Relaxed structures: SnO2

Films of SnO2 with (110) faces were cut to different thicknesses. Each has the bulk's composition, and bare surfaces. The in-plane lattice was held at the bulk's, and all atoms relaxed.

The (110) surface of SnO2 (P42/mnm), 6.7 Å film, relaxed in PBEsol (VASP):
12
Lattice="3.2165 0 0 0 6.7502 0 0 0 18.9766" pbc="T T F"
O 0 0 6.291
Sn 1.608 0 7.452
O 1.608 2.116 7.691
O 1.608 4.635 7.691
Sn 0 3.375 8.064
O 0 0 8.927
O 0 3.375 10.049
Sn 0 0 10.913
O 1.608 1.26 11.285
O 1.608 5.491 11.285
Sn 1.608 3.375 11.524
O 0 3.375 12.686

The (110) surface of SnO2 (P42/mnm), 16.8 Å film, relaxed in PBEsol (VASP):
30
Lattice="3.2165 0 0 0 6.7502 0 0 0 29.0776" pbc="T T F"
O 0 0 6.42
Sn 1.608 0 7.599
O 1.608 2.124 7.613
O 1.608 4.626 7.613
Sn 0 3.375 7.89
O 0 0 9.053
O 0 3.375 9.889
Sn 0 0 11.107
O 1.608 1.322 11.161
Sn 1.608 3.375 11.219
O 1.608 5.428 11.161
O 0 3.375 12.488
O 0 0 13.213
Sn 1.608 0 14.539
O 1.608 2.072 14.539
Sn 0 3.375 14.539
O 1.608 4.678 14.539
O 0 0 15.864
O 0 3.375 16.589
O 1.608 1.322 17.917
Sn 1.608 3.375 17.859
O 1.608 5.428 17.917
Sn 0 0 17.971
O 0 3.375 19.189
O 0 0 20.024
Sn 0 3.375 21.188
Sn 1.608 0 21.479
O 1.608 2.124 21.464
O 1.608 4.626 21.464
O 0 0 22.657
